Trigonal WAg5 from first principles

This crystal was modelled from WAl5 (R32) by replacing Al by Ag.

r2SCAN: meta-GGA DFT (our DFT code), gave the structure
HSE06: hybrid DFT (our DFT code), relaxed for itself
PBEsol: plane-wave DFT (our DFT code), relaxed for itself
MACE-MPA-0: machine-learned potential, relaxed for itself

Computing times, on virtual CPUs of a shared AMD EPYC server
Method | k-points | One run
r2SCAN (our DFT code) | 9×9×9 | 77 s on 1 CPU
r2SCAN (VASP) | 9×9×9 | not given
PBEsol (our DFT code) | 9×9×9 | 50 s on 1 CPU
r2SCAN (our DFT code, second run) | 9×9×9 | 2.2 min on 1 CPU
HISS (our DFT code) | 7×7×7 | 2 min on 6 CPUs
HSE06 (our DFT code) | 7×7×7 | 62 s on 6 CPUs
MACE-MPA-0 | n/a | under 1 s on 1 CPU
One run is the wall time to compute the 6-atom cell from scratch, at fixed geometry with those k-points, plus any analysis of its bands, orbitals and charges, which differs between methods.

HSE06 tends to make a metal's bands too wide and its moments too large, so a GGA is often nearer to measurement. The density of states is a broadened average over interpolated bands, and can be 20% or more from the value at the Fermi level itself.

Property | r2SCAN | HSE06 | PBEsol | MACE-MPA-0
Formation energy (eV/atom) | 0.650 | 0.734 | 0.564 | 0.565
Volume per atom (Å³) | 16.85 | 17.03 | 16.36 | 17.43
Bulk modulus (GPa) | n/a | 126 | 152 | 114
Density of states at E_F (states/eV per atom) | 0.92 | 0.68 | 0.98 | n/a
Shear modulus (GPa) | n/a | 35 | 43 | 44
Debye temperature from elasticity (K) | n/a | 225 | 247 | 251
Highest phonon at Γ (cm⁻¹) | 172 | 168 | 184 | 164

It has no band gap in r2SCAN, and the states at the Fermi level are mainly W d. It has none in HISS or HSE06 either.

At 0 K, r2SCAN finds no imaginary vibration at the zone centre. In r2SCAN it is unstable against its elements.

The crystal is trigonal, R32 (No. 155, hexagonal axes), with a = 4.920 Å, c = 14.471 Å. Its sites are Ag 6c (0, 0, 0.3326), 9e (0, 0.6643, 1/2); W 3a (0, 0, 0).